Computed properties of Na3TaSeTe3 (R3m)

This crystal was modelled from K3TaSeTe3 (R3m) by replacing K by Na.

How was it computed?
We optimised the atoms and lattice with plane-wave PBEsol in GPAW, keeping the symmetry. We then ran the hybrid HSE06 (VASP) on the result. For comparison we relaxed it with the machine-learned potential PET-OMat-S.

Computing times, on virtual CPUs of a shared Intel Xeon server
Method | k-points | One run
PBEsol (GPAW) | 5×5×5 | 4.4 min on 2 CPUs
MVS (VASP) | 5×5×5 | not given
revM11 (VASP) | 3×3×3 | not given
HSE06 (VASP) | 3×3×3 | not given
PET-OMat-S | n/a | under 1 s on 1 CPU
One run is the wall time to compute the 8-atom cell from scratch, at fixed geometry with those k-points, plus any analysis of its bands, orbitals and charges, which differs between methods.

Spin-orbit coupling is left out of the properties listed below, though the crystal holds Te.

What does the calculation predict?
Property | Method and value
Band gap (eV) | PBEsol gives 0.79, HSE06 gives 1.43
Formation energy (eV/atom) | PBEsol gives −0.653, PET-OMat-S gives −0.719
Volume per atom (Å³) | PBEsol gives 29.58, PET-OMat-S gives 31.65
Bulk modulus (GPa) | PBEsol gives 19, PET-OMat-S gives 16

In PBEsol the gap is direct; the valence edge is mainly Te p; the conduction edge is mainly Ta d. revM11 typically makes a semiconductor's gap 4.3 eV too wide. The hybrid revM11 in the program VASP disagrees on the band gap, giving 5.70 eV.

What is known of its stability?
At 0 K, PBEsol finds no imaginary vibration at the zone centre, though PET-OMat-S finds it unstable, with imaginary vibration in a supercell of 64 atoms (down to 30i cm⁻¹).

Where are the atoms?
The crystal is trigonal (R3m). Its primitive cell in fractional coordinates:
a, b, c = 6.86, 6.86, 6.86 Å; α, β, γ = 110.69°, 110.69°, 110.69°
Na 0.8545 0.32 0.8545
Na 0.32 0.8545 0.8545
Na 0.8545 0.8545 0.32
Se 0.0051 0.0051 0.0051
Te 0.3759 0.7584 0.3759
Te 0.7584 0.3759 0.3759
Te 0.3759 0.3759 0.7584
Ta 0.373 0.373 0.373